Relaxed structures: InGaO3

In InGaO3, one In atom in 8 was replaced by P, Re or Ir. All runs used one cell of 40 atoms, in which the atoms and the lattice relaxed.

P substituting for In in InGaO3 (P63/mmc), 1 in 8, relaxed in r2SCAN:
40
Lattice="6.6492 -0.0155 -0.0238 -3.3381 5.7506 0.0238 -0.0432 0.0249 12.121" pbc="T T T"
P 6.217 0.233 0.142
O -0.246 1.701 1.01
O 1.715 5.097 1.01
O 3.239 1.952 1.065
O -1.349 4.601 1.227
O 1.542 2.932 2.827
Ga 3.262 1.939 3.014
O 3.374 0.041 3.118
Ga -0.039 1.883 3.087
O 4.962 2.792 3.118
Ga -1.62 4.758 3.057
Ga 1.66 4.826 3.087
O -3.299 5.727 3.069
O 0.041 1.908 5.023
O 3.209 1.97 4.976
O 1.679 4.744 5.023
O -1.677 4.791 4.99
In 3.322 0.006 5.965
In 4.967 2.855 5.965
In -3.317 5.738 6.1
In 1.637 2.878 6.208
O 4.975 0.95 7.037
O 1.697 0.906 7.123
O 3.375 3.812 7.123
O -0.082 3.87 7.097
O 1.599 2.9 8.903
Ga 5.023 0.922 8.988
Ga 1.671 0.97 9.077
O -1.644 2.82 9.139
Ga -0.025 3.837 9.071
Ga 3.306 3.802 9.077
O 0.046 5.748 9.139
O -3.341 5.752 9.064
O 1.754 1.114 10.939
O 3.223 3.658 10.939
O -0.035 3.843 11.084
O 5.069 0.896 11.193
In 1.596 2.901 12.048
In 3.12 0.054 12.075
In 4.823 3.005 12.075

P substituting for In in InGaO3 (P63/mmc), 1 in 8, relaxed in PBEsol:
40
Lattice="6.6599 -0.0154 -0.0218 -3.3433 5.76 0.0218 -0.0395 0.0228 12.1008" pbc="T T T"
P 6.253 0.219 0.127
O -0.234 1.702 1.001
O 1.725 5.096 1.001
O 3.259 1.948 1.055
O -1.386 4.629 1.204
O 1.552 2.933 2.799
Ga 3.274 1.939 3.006
Ga -1.623 4.766 3.046
O 3.379 0.035 3.109
Ga -0.035 1.885 3.075
O 4.975 2.8 3.109
Ga 1.666 4.831 3.075
O -3.304 5.737 3.062
O 0.045 1.913 5.016
O 3.217 1.972 4.966
O 1.682 4.748 5.016
O -1.68 4.799 4.983
In 3.329 0.004 5.953
In 4.977 2.858 5.953
In -3.323 5.747 6.092
In 1.641 2.881 6.202
O 4.981 0.953 7.029
O 1.704 0.907 7.111
O 3.383 3.815 7.111
O -0.081 3.876 7.088
O 1.606 2.902 8.891
Ga 5.032 0.924 8.986
O -3.344 5.76 9.037
Ga 1.674 0.971 9.068
O -1.651 2.827 9.143
Ga -0.024 3.843 9.06
Ga 3.312 3.809 9.068
O 0.042 5.759 9.143
O 1.727 1.103 10.941
O 3.224 3.696 10.941
O -0.03 3.846 11.073
O 5.091 0.89 11.161
In 3.137 0.051 12.05
In 1.603 2.904 12.046
In 4.84 3.001 12.05

P substituting for In in InGaO3 (P63/mmc), 1 in 8, relaxed in r2SCAN+D3(BJ)-ATM:
40
Lattice="6.6376 -0.0151 -0.0221 -3.3319 5.7408 0.0221 -0.04 0.0231 12.0855" pbc="T T T"
P 6.214 0.229 0.14
O -0.242 1.698 1.005
O 1.714 5.086 1.005
O 3.242 1.945 1.062
O -1.342 4.591 1.219
O 1.541 2.927 2.806
Ga 3.259 1.935 3.005
Ga -1.615 4.749 3.046
O 3.37 0.04 3.112
Ga -0.037 1.879 3.075
O 4.956 2.786 3.112
Ga 1.659 4.817 3.075
O -3.291 5.716 3.055
O 0.046 1.905 5.007
O 3.201 1.968 4.96
O 1.679 4.732 5.007
O -1.674 4.783 4.973
In 3.318 0.005 5.945
In 4.959 2.849 5.945
In -3.31 5.727 6.082
In 1.635 2.873 6.197
O 4.967 0.949 7.019
O 1.697 0.901 7.103
O 3.373 3.805 7.103
O -0.084 3.865 7.077
O 1.598 2.894 8.869
Ga 5.016 0.92 8.969
Ga -0.025 3.831 9.046
O -3.332 5.741 9.035
Ga 1.669 0.968 9.053
O -1.642 2.815 9.119
Ga 3.301 3.795 9.053
O 0.046 5.74 9.119
O 1.746 1.117 10.912
O 3.211 3.655 10.912
O -0.031 3.834 11.05
O 5.068 0.89 11.155
In 3.118 0.053 12.033
In 1.593 2.897 12.033
In 4.818 2.998 12.033

Re substituting for In in InGaO3 (P63/mmc), 1 in 8, spin-polarized, relaxed in r2SCAN:
{"group": "P-3m1", "cell": {"a": 6.644, "c": 12.074}, "sites": [["Ga", "2d", "1/3", "2/3", 0.7525], ["Ga", "6i", 0.1656, 0.3313, 0.2506], ["In", "1b", 0, 0, 0.5], ["In", "3e", 0, 0.5, 0], ["In", "3f", 0, 0.5, 0.5], ["O", "2c", 0, 0, 0.2545], ["O", "2d", "1/3", "2/3", 0.5917], ["O", "2d", "1/3", "2/3", 0.9178], ["O", "6i", 0.0031, 0.5016, 0.2408], ["O", "6i", 0.1554, 0.3109, 0.0835], ["O", "6i", 0.1683, 0.3366, 0.4121], ["Re", "1a", 0, 0, 0]]}

Re substituting for In in InGaO3 (P63/mmc), 1 in 8, spin-polarized, relaxed in PBEsol:
{"group": "P-3m1", "cell": {"a": 6.657, "c": 12.053}, "sites": [["Ga", "2d", "1/3", "2/3", 0.7527], ["Ga", "6i", 0.1655, 0.3311, 0.2502], ["In", "1b", 0, 0, 0.5], ["In", "3e", 0, 0.5, 0], ["In", "3f", 0, 0.5, 0.5], ["O", "2c", 0, 0, 0.2562], ["O", "2d", "1/3", "2/3", 0.5916], ["O", "2d", "1/3", "2/3", 0.9176], ["O", "6i", 0.0034, 0.5017, 0.2405], ["O", "6i", 0.1541, 0.3081, 0.0832], ["O", "6i", 0.1685, 0.3369, 0.4125], ["Re", "1a", 0, 0, 0]]}

Re substituting for In in InGaO3 (P63/mmc), 1 in 8, spin-polarized, relaxed in r2SCAN+D3(BJ)-ATM:
{"group": "P-3m1", "cell": {"a": 6.634, "c": 12.046}, "sites": [["Ga", "2d", "1/3", "2/3", 0.7525], ["Ga", "6i", 0.1657, 0.3313, 0.2505], ["In", "1b", 0, 0, 0.5], ["In", "3e", 0, 0.5, 0], ["In", "3f", 0, 0.5, 0.5], ["O", "2c", 0, 0, 0.2545], ["O", "2d", "1/3", "2/3", 0.5917], ["O", "2d", "1/3", "2/3", 0.9177], ["O", "6i", 0.0031, 0.5016, 0.2407], ["O", "6i", 0.1555, 0.3111, 0.0835], ["O", "6i", 0.1683, 0.3366, 0.4121], ["Re", "1a", 0, 0, 0]]}

Ir substituting for In in InGaO3 (P63/mmc), 1 in 8, relaxed in r2SCAN:
{"group": "P-3m1", "cell": {"a": 6.623, "c": 11.994}, "sites": [["Ga", "2d", "1/3", "2/3", 0.7523], ["Ga", "6i", 0.1652, 0.3304, 0.2485], ["In", "1b", 0, 0, 0.5], ["In", "3e", 0, 0.5, 0], ["In", "3f", 0, 0.5, 0.5], ["Ir", "1a", 0, 0, 0], ["O", "2c", 0, 0, 0.2577], ["O", "2d", "1/3", "2/3", 0.5905], ["O", "2d", "1/3", "2/3", 0.9144], ["O", "6i", 0.0026, 0.5013, 0.2451], ["O", "6i", 0.1585, 0.3171, 0.0844], ["O", "6i", 0.1682, 0.3363, 0.4125]]}

Ir substituting for In in InGaO3 (P63/mmc), 1 in 8, relaxed in PBEsol:
{"group": "P-3m1", "cell": {"a": 6.64, "c": 11.981}, "sites": [["Ga", "2d", "1/3", "2/3", 0.7528], ["Ga", "6i", 0.1651, 0.3301, 0.2483], ["In", "1b", 0, 0, 0.5], ["In", "3e", 0, 0.5, 0], ["In", "3f", 0, 0.5, 0.5], ["Ir", "1a", 0, 0, 0], ["O", "2c", 0, 0, 0.2592], ["O", "2d", "1/3", "2/3", 0.5909], ["O", "2d", "1/3", "2/3", 0.9151], ["O", "6i", 0.0033, 0.5016, 0.2435], ["O", "6i", 0.1561, 0.3123, 0.0834], ["O", "6i", 0.1685, 0.3369, 0.4127]]}

Ir substituting for In in InGaO3 (P63/mmc), 1 in 8, relaxed in r2SCAN+D3(BJ)-ATM:
{"group": "P-3m1", "cell": {"a": 6.613, "c": 11.971}, "sites": [["Ga", "2d", "1/3", "2/3", 0.7523], ["Ga", "6i", 0.1652, 0.3305, 0.2485], ["In", "1b", 0, 0, 0.5], ["In", "3e", 0, 0.5, 0], ["In", "3f", 0, 0.5, 0.5], ["Ir", "1a", 0, 0, 0], ["O", "2c", 0, 0, 0.2578], ["O", "2d", "1/3", "2/3", 0.5905], ["O", "2d", "1/3", "2/3", 0.9144], ["O", "6i", 0.0026, 0.5013, 0.2451], ["O", "6i", 0.1586, 0.3172, 0.0845], ["O", "6i", 0.1682, 0.3363, 0.4125]]}
